Relaxed structures: W2V2S5Te3

One point defect at a time was put into W2V2S5Te3: S vacancy (site 2 of 5); V vacancy (site 2 of 2). The perfect cell has 24 atoms. Its lattice was held, and the atoms relaxed.

W2V2S5Te3 (Cm), relaxed in PBE+D3(BJ):
{"group": "Cm", "cell": {"a": 25.008, "b": 3.289, "c": 5.685, "beta": 97.66}, "sites": [["S", "2a", 0.0561, 0, 0.8549], ["S", "2a", 0.0636, 0.5, 0.3716], ["S", "2a", 0.1776, 0, 0.9246], ["S", "2a", 0.3182, 0, 0.5569], ["S", "2a", 0.4405, 0, 0.6298], ["Te", "2a", 0.1942, 0.5, 0.4433], ["Te", "2a", 0.3051, 0.5, 0.068], ["Te", "2a", 0.4522, 0.5, 0.1558], ["V", "2a", 0.1176, 0, 0.5702], ["V", "2a", 0.379, 0.5, 0.4611], ["W", "2a", 0.1171, 0.5, 0.0523], ["W", "2a", 0.3791, 0, 0.9114]]}

A neutral S vacancy (site 2 of 5) in W2V2S5Te3 (Cm), 24-atom cell, spin-polarized, relaxed in PBE+D3(BJ):
23
Lattice="1.448 -3.2892 -5.4979 1.448 3.2892 -5.4979 11.5592 -1.6446 4.7679" pbc="T T T"
S 3.972 0.017 -9.591
V 5.032 -0.083 -7.488
S 3.445 -1.641 -6.859
Te 6.624 -1.642 -6.032
S 9.615 0.004 -5.593
W 4.248 -1.642 -4.598
V 10.867 -1.65 -4.477
W 4.204 1.647 -4.531
S 2.523 -0.012 -4.095
S 5.484 -3.311 -3.327
S 5.483 0.027 -3.327
Te 8.611 -1.647 -3.006
Te 8.603 1.642 -3.023
Te 12.128 -1.629 -2.101
V 3.584 0.088 -1.991
W 10.098 -3.303 -1.462
W 10.074 0.009 -1.443
Te 4.965 -1.642 -0.577
S 8.148 -0.009 -0.084
S 11.084 -3.294 0.684
S 11.089 0 0.689
V 9.43 -1.643 1.032
Te 10.698 -1.666 3.401

A neutral V vacancy (site 2 of 2) in W2V2S5Te3 (Cm), 24-atom cell, relaxed in PBE+D3(BJ):
23
Lattice="1.448 -3.2892 -5.4979 1.448 3.2892 -5.4979 11.5592 -1.6446 4.7679" pbc="T T T"
S 3.825 0.004 -9.801
S 3.59 -1.541 -6.908
S 3.572 1.554 -6.907
Te 6.605 -1.863 -5.941
S 9.639 0.001 -5.572
W 4.12 -1.748 -4.643
W 4.118 1.749 -4.643
V 10.911 -1.643 -4.446
S 2.471 0.001 -4.167
S 5.329 0.001 -3.424
S 5.309 -3.291 -3.223
Te 8.64 -1.645 -2.984
Te 8.624 1.645 -2.994
Te 12.17 -1.65 -2.086
V 3.437 0.001 -1.972
W 10.131 -3.306 -1.439
W 10.149 0.017 -1.447
Te 5.147 -1.441 -0.452
S 8.227 -0.002 -0.081
S 11.113 -3.287 0.705
S 11.119 -0.004 0.705
V 9.461 -1.647 1.06
Te 10.763 -1.64 3.433
